Relaxed structures: ZrTiSe2Te2

The amount of I in a sheet of ZrTiSe2Te2 was varied, by putting it in place of one Se atom (next to 2 Ti and 1 Zr) in cells of 36, 24 and 12 atoms. In each cell the atoms and the in-plane lattice relaxed.

I substituting for Se (next to 2 Ti and 1 Zr) in a sheet of ZrTiSe2Te2, 8.33% I, relaxed in PBE:
36
Lattice="11.3687 6.5732 0 -11.3687 6.5732 0 0 0 16.4201" pbc="T T F"
Te -7.575 4.417 6.522
Te -3.788 4.443 6.513
Te 7.577 4.443 6.513
Te -9.474 7.556 6.517
Te -5.695 7.627 6.545
Te 9.484 7.627 6.545
Te -1.948 7.652 6.524
Te 5.737 7.652 6.524
Te -0.004 10.99 6.522
Te 0.026 4.457 6.564
Te 3.763 4.457 6.564
Te 1.895 7.574 6.617
Ti -0.193 6.663 8.32
Ti 3.983 6.663 8.32
Zr 1.895 3.122 8.379
Zr -5.645 3.33 8.437
Zr -1.88 3.297 8.426
Zr 5.669 3.297 8.426
Ti -7.582 6.528 8.366
Ti -3.84 6.595 8.369
Ti 7.63 6.595 8.369
Zr 1.895 9.826 8.431
Zr -1.934 9.903 8.437
Ti 0.003 13.101 8.366
Se -9.474 5.539 9.804
Se -5.692 5.575 9.834
Se -1.944 5.584 9.805
Se 5.734 5.584 9.805
Se 9.482 5.575 9.834
Se -0.008 2.063 9.877
Se -7.571 8.636 9.877
Se -3.816 8.684 9.886
Se -0.041 8.687 9.88
Se 3.831 8.687 9.88
Se 7.605 8.684 9.886
I 1.895 5.524 10.124

I substituting for Se (next to 2 Ti and 1 Zr) in a sheet of ZrTiSe2Te2, 12.5% I, relaxed in PBE:
24
Lattice="7.5786 6.5757 0 -7.5786 6.5757 0 0 0 16.4201" pbc="T T F"
Te -3.791 4.423 6.509
Te -5.684 7.568 6.504
Te -1.939 7.656 6.522
Te 5.728 7.656 6.522
Te 0.001 10.999 6.509
Te 0.024 4.465 6.551
Te 3.765 4.465 6.551
Te 1.895 7.575 6.607
Ti -0.174 6.677 8.32
Ti 3.963 6.677 8.32
Zr 1.895 3.131 8.371
Zr -1.864 3.331 8.428
Ti -3.818 6.539 8.364
Zr 1.895 9.841 8.422
Zr -1.925 9.906 8.428
Ti 0.029 13.114 8.364
Se -5.684 5.54 9.818
Se -1.937 5.585 9.828
Se 5.726 5.585 9.828
Se 0.003 2.077 9.877
Se -3.792 8.653 9.877
Se -0.035 8.696 9.882
Se 3.825 8.696 9.882
I 1.895 5.535 10.12

I substituting for Se (next to 2 Ti and 1 Zr) in a sheet of ZrTiSe2Te2, 25% I, relaxed in PBE:
12
Lattice="3.8078 6.5884 0 -7.6155 0 0 0 0 16.4201" pbc="T T F"
Te -5.712 1.049 6.473
Te -3.823 4.459 6.533
Te 0.015 4.459 6.533
Te -1.904 1.017 6.583
Ti -7.499 0.056 8.319
Ti -3.924 0.056 8.319
Zr -5.712 3.21 8.367
Zr -1.904 3.285 8.393
Se -1.904 5.577 9.799
Se -3.814 2.11 9.865
Se 0.006 2.11 9.865
I 1.904 5.553 10.155
